Relaxed structures: ZnSnP2

In ZnSnP2, every P atom was replaced by As or Sb. Each began in the structure of ZnSnP2, and the atoms and the lattice relaxed within its symmetry.

ZnSnAs2 (P-4m2), relaxed in PBE:
{"group": "P-4m2", "cell": {"a": 4.219, "c": 5.895}, "sites": [["As", "2g", 0, 0.5, 0.776], ["Sn", "1c", 0.5, 0.5, 0.5], ["Zn", "1a", 0, 0, 0]]}

ZnSnSb2 (P-4m2), relaxed in PBE:
{"group": "P-4m2", "cell": {"a": 4.542, "c": 6.336}, "sites": [["Sb", "2g", 0, 0.5, 0.7779], ["Sn", "1c", 0.5, 0.5, 0.5], ["Zn", "1a", 0, 0, 0]]}

ZnSnAs2 (P-4m2), held on the lattice of ZnSnP2, relaxed in PBE:
{"group": "P-4m2", "cell": {"a": 4.044, "c": 5.678}, "sites": [["As", "2g", 0, 0.5, 0.7785], ["Sn", "1c", 0.5, 0.5, 0.5], ["Zn", "1a", 0, 0, 0]]}
